Relaxed structures: ZrW2TiSi4

In ZrW2TiSi4, one Si atom in 16 (next to 6 Si, 1 Ti, 3 W and 2 Zr) was replaced by Sb or Bi. All runs used one cell of 32 atoms, in which the atoms and the lattice relaxed.

ZrW2TiSi4 (Pmm2), relaxed in LDA (VASP):
{"group": "Pmm2", "cell": {"a": 2.963, "b": 7.958, "c": 5.146}, "sites": [["Si", "2g", 0, 0.2593, 0.6242], ["Si", "2h", 0.5, 0.2648, 0.1437], ["Ti", "1c", 0.5, 0, 0.467], ["W", "1b", 0, 0.5, 0.9656], ["W", "1d", 0.5, 0.5, 0.4696], ["Zr", "1a", 0, 0, 0.9681]]}

Sb substituting for Si (next to 6 Si, 1 Ti, 3 W and 2 Zr) in ZrW2TiSi4 (Pmm2), 1 in 16, relaxed in LDA (VASP):
32
Lattice="-6.0115 0.0018 -5.2282 6.0115 0.0018 -5.2282 0 -7.8715 0.0026" pbc="T T T"
Ti -1.479 -7.767 -8.031
W -1.473 -4.028 -8.022
Ti 1.503 -0.041 -7.952
W 1.503 -3.912 -7.94
Si -2.983 -2.053 -7.32
Si -0.076 -2.037 -7.231
Si 3.081 -2.037 -7.231
Si -2.962 -5.826 -7.146
Si 0.041 -5.814 -7.047
Si 2.964 -5.814 -7.047
W -2.967 -3.803 -5.445
W 0.017 -3.841 -5.395
W 2.989 -3.841 -5.395
Zr -2.958 -0.133 -5.449
Zr 0.012 -0.077 -5.376
Zr 2.994 -0.077 -5.376
Si -1.46 -5.771 -4.623
Si 4.466 -5.771 -4.623
Sb -4.509 -5.839 -4.531
Si 1.503 -5.776 -4.53
Si -4.509 -2.082 -4.401
Si -1.487 -2.083 -4.357
Si 1.503 -2.084 -4.35
Si 4.493 -2.083 -4.357
Ti -1.527 -7.769 -2.803
Ti 1.503 -7.796 -2.792
W -1.533 -4.029 -2.794
W 1.503 -4.012 -2.758
Si -0.023 -2.055 -2.092
Si -0.044 -5.828 -1.917
W -0.039 -3.805 -0.217
Zr -0.047 -0.135 -0.22

Bi substituting for Si (next to 6 Si, 1 Ti, 3 W and 2 Zr) in ZrW2TiSi4 (Pmm2), 1 in 16, relaxed in LDA (VASP):
32
Lattice="-6.0627 0.0026 -5.2587 6.0627 0.0026 -5.2587 0 -7.8155 0.0038" pbc="T T T"
Ti -1.48 -7.66 -8.089
W -1.475 -4.037 -8.077
Ti 1.516 -0.11 -7.957
W 1.516 -3.83 -7.942
Si -3.003 -2.042 -7.412
Si -0.142 -2.019 -7.267
Si 3.174 -2.019 -7.267
Si -2.982 -5.782 -7.164
Si 0.079 -5.767 -7.056
Si 2.953 -5.767 -7.056
W -2.982 -3.727 -5.499
Zr -2.966 -0.181 -5.508
W 0.016 -3.795 -5.415
W 3.015 -3.795 -5.415
Zr 0.014 -0.092 -5.392
Zr 3.017 -0.092 -5.392
Si -1.484 -5.724 -4.708
Si 4.515 -5.724 -4.708
Si 1.516 -5.731 -4.565
Bi -4.547 -5.819 -4.529
Si -4.547 -2.066 -4.425
Si -1.505 -2.069 -4.351
Si 1.516 -2.071 -4.359
Si 4.537 -2.069 -4.351
Ti -1.552 -7.663 -2.83
Ti 1.516 -7.718 -2.808
W -1.556 -4.039 -2.818
W 1.516 -4.002 -2.772
Si -0.029 -2.045 -2.153
Si -0.049 -5.785 -1.906
W -0.049 -3.73 -0.24
Zr -0.065 -0.183 -0.249
